Relaxed structures: ZnSiN2

In ZnSiN2, every Si atom was replaced by Ge or Sn. Each began in the structure of ZnSiN2, and the atoms and the lattice relaxed within its symmetry.

ZnSiN2 (R-3m), relaxed in r2SCAN (our DFT code):
{"group": "R-3m", "cell": {"a": 2.819, "c": 14.88}, "sites": [["N", "6c", 0, 0, 0.2656], ["Si", "3a", 0, 0, 0], ["Zn", "3b", 0, 0, 0.5]]}

ZnSiN2 (R-3m), relaxed in mBEEF (VASP):
{"group": "R-3m", "cell": {"a": 2.813, "c": 14.945}, "sites": [["N", "6c", 0, 0, 0.2663], ["Si", "3a", 0, 0, 0], ["Zn", "3b", 0, 0, 0.5]]}

ZnSiN2 (R-3m), relaxed in HSE06 (VASP):
{"group": "R-3m", "cell": {"a": 2.813, "c": 14.893}, "sites": [["N", "6c", 0, 0, 0.266], ["Si", "3a", 0, 0, 0], ["Zn", "3b", 0, 0, 0.5]]}

ZnSiN2 (R-3m), relaxed in LDA (SIESTA):
{"group": "R-3m", "cell": {"a": 2.805, "c": 14.76}, "sites": [["N", "6c", 0, 0, 0.2651], ["Si", "3a", 0, 0, 0], ["Zn", "3b", 0, 0, 0.5]]}

ZnGeN2 (R-3m), relaxed in r2SCAN (our DFT code):
{"group": "R-3m", "cell": {"a": 2.954, "c": 15.068}, "sites": [["Ge", "3a", 0, 0, 0], ["N", "6c", 0, 0, 0.2604], ["Zn", "3b", 0, 0, 0.5]]}

ZnGeN2 (R-3m), relaxed in mBEEF (VASP):
{"group": "R-3m", "cell": {"a": 2.954, "c": 15.145}, "sites": [["Ge", "3a", 0, 0, 0], ["N", "6c", 0, 0, 0.261], ["Zn", "3b", 0, 0, 0.5]]}

ZnGeN2 (R-3m), relaxed in HSE06 (VASP):
{"group": "R-3m", "cell": {"a": 2.947, "c": 15.091}, "sites": [["Ge", "3a", 0, 0, 0], ["N", "6c", 0, 0, 0.2611], ["Zn", "3b", 0, 0, 0.5]]}

ZnGeN2 (R-3m), relaxed in LDA (SIESTA):
{"group": "R-3m", "cell": {"a": 2.945, "c": 14.952}, "sites": [["Ge", "3a", 0, 0, 0], ["N", "6c", 0, 0, 0.259], ["Zn", "3b", 0, 0, 0.5]]}

ZnSnN2 (R-3m), unstable to distortion according to a learned potential, relaxed in r2SCAN (our DFT code):
{"group": "R-3m", "cell": {"a": 3.167, "c": 15.451}, "sites": [["N", "6c", 0, 0, 0.2535], ["Sn", "3a", 0, 0, 0], ["Zn", "3b", 0, 0, 0.5]]}

ZnSnN2 (R-3m), unstable to distortion according to a learned potential, relaxed in mBEEF (VASP):
{"group": "R-3m", "cell": {"a": 3.165, "c": 15.507}, "sites": [["N", "6c", 0, 0, 0.2539], ["Sn", "3a", 0, 0, 0], ["Zn", "3b", 0, 0, 0.5]]}

ZnSnN2 (R-3m), unstable to distortion according to a learned potential, relaxed in HSE06 (VASP):
{"group": "R-3m", "cell": {"a": 3.161, "c": 15.469}, "sites": [["N", "6c", 0, 0, 0.2544], ["Sn", "3a", 0, 0, 0], ["Zn", "3b", 0, 0, 0.5]]}

ZnSnN2 (R-3m), unstable to distortion according to a learned potential, relaxed in LDA (SIESTA):
{"group": "R-3m", "cell": {"a": 3.152, "c": 15.323}, "sites": [["N", "6c", 0, 0, 0.2513], ["Sn", "3a", 0, 0, 0], ["Zn", "3b", 0, 0, 0.5]]}

ZnGeN2 (R-3m), held on the lattice of ZnSiN2, relaxed in r2SCAN (our DFT code):
{"group": "R-3m", "cell": {"a": 2.819, "c": 14.88}, "sites": [["Ge", "3a", 0, 0, 0], ["N", "6c", 0, 0, 0.2596], ["Zn", "3b", 0, 0, 0.5]]}

ZnGeN2 (R-3m), held on the lattice of ZnSiN2, relaxed in PBEsol (our DFT code):
{"group": "R-3m", "cell": {"a": 2.818, "c": 14.875}, "sites": [["Ge", "3a", 0, 0, 0], ["N", "6c", 0, 0, 0.2591], ["Zn", "3b", 0, 0, 0.5]]}

ZnGeN2 (R-3m), held on the lattice of ZnSiN2, relaxed in mBEEF (VASP):
{"group": "R-3m", "cell": {"a": 2.813, "c": 14.945}, "sites": [["Ge", "3a", 0, 0, 0], ["N", "6c", 0, 0, 0.2605], ["Zn", "3b", 0, 0, 0.5]]}

ZnGeN2 (R-3m), held on the lattice of ZnSiN2, relaxed in HSE06 (VASP):
{"group": "R-3m", "cell": {"a": 2.813, "c": 14.89}, "sites": [["Ge", "3a", 0, 0, 0], ["N", "6c", 0, 0, 0.2602], ["Zn", "3b", 0, 0, 0.5]]}

ZnGeN2 (R-3m), held on the lattice of ZnSiN2, relaxed in LDA (SIESTA):
{"group": "R-3m", "cell": {"a": 2.805, "c": 14.76}, "sites": [["Ge", "3a", 0, 0, 0], ["N", "6c", 0, 0, 0.2584], ["Zn", "3b", 0, 0, 0.5]]}
